Ir2VAl (Fm-3m)

Ir2VAl was modelled from Co2FeAl (Fm-3m) by replacing Co by Mn, then replacing Fe by V, then replacing Mn by Ir.

We optimised the atoms and lattice with plane-wave PBEsol in Quantum ESPRESSO, keeping the symmetry. We then ran r2SCAN+SOC (VASP) and MVS (VASP) on the result. For comparison we relaxed it with the machine-learned potential PET-OMat-S.

Computing times, on virtual CPUs of a shared Intel Xeon server
Method | k-points | One run
PBEsol (Quantum ESPRESSO) | 11×11×11 | 92 s on 2 CPUs
MVS (VASP) | 11×11×11 | not given
r2SCAN (GPAW) | 11×11×11 | not given
r2SCAN+SOC (VASP) | 11×11×11 | not given
RPA@PBEsol (VASP) | n/a | not given
PET-OMat-S | n/a | under 1 s on 1 CPU
PBEsol+DMFT (w2dynamics) | 18×18×18 | not given
One run is the wall time to compute the 4-atom cell from scratch, at fixed geometry with those k-points, plus any analysis of its bands, orbitals and charges, which differs between methods. The RPA's time for a cell covers about twenty starts of its program, on the primitive cell and several k-meshes, which count as one run. DMFT's k-points and times are for primitive cells, which can have fewer atoms, and one run covers its bands and all the iterations of its loop.

A machine-learned potential finds that this structure, once disturbed, distorts and gains at least 111 meV per atom. The Fermi velocity is from interpolated bands, which at times puts it 10 to 20% too low. MVS is the meta-GGA “made very simple”, a forerunner of SCAN. The density of states is a broadened average over interpolated bands, and can be 20% or more from the value at the Fermi level itself. Bulk Ir2VAl was computed with parallel spins. At its relaxed geometry under PBEsol, the lower of two antiparallel starts ends about 50 meV per magnetic atom higher, and no other order was tried.

The crystal is cubic (Fm-3m). Its primitive cell in extended XYZ format, in Å:
4
Lattice="0 3.0127 3.0127 3.0127 0 3.0127 3.0127 3.0127 0" pbc="T T T"
Al 3.013 3.013 3.013
V 0 0 0
Ir 1.506 1.506 1.506
Ir 4.519 4.519 4.519

Property | Method and value
Formation energy (eV/atom) | PBEsol gives −0.544, PET-OMat-S gives −0.556
Spin moment per atom (μB) | PBEsol gives 0.48, r2SCAN+SOC gives 0.49, MVS gives 0.50
Volume per atom (Å³) | PBEsol gives 13.67, PET-OMat-S gives 14.10
Density of states at E_F (states/eV per atom) | PBEsol gives 1.17, r2SCAN+SOC gives 0.93, MVS gives 1.04
Mean Fermi velocity (10⁵ m/s) | PBEsol gives 1.8, MVS gives 1.6

It has no band gap in PBEsol, and the states at the Fermi level are mainly V d and Ir d. Dynamical mean-field theory (PBEsol+DMFT in w2dynamics; U = 4.9 eV and J = 0.64 eV on V d) describes the paramagnet at 600 K. Such results depend on U and J. The paramagnet is a metal whose quasiparticles are damped, so its mass enhancement is rough. It has a mass enhancement of 1.7 and unscreened d moments of up to 1.3 μB.

At 0 K, PET-OMat-S finds it unstable against strain. The RPA's numerical error is about 5 meV per atom in a crystal with a clear gap and 15 in one without (40 in a magnetic metal), or at times three times that, so it doesn't resolve smaller differences. In RPA@PBEsol (VASP), at the PBEsol geometry and so with some strain energy, this crystal's formation energy from the elements is −0.616 eV/atom.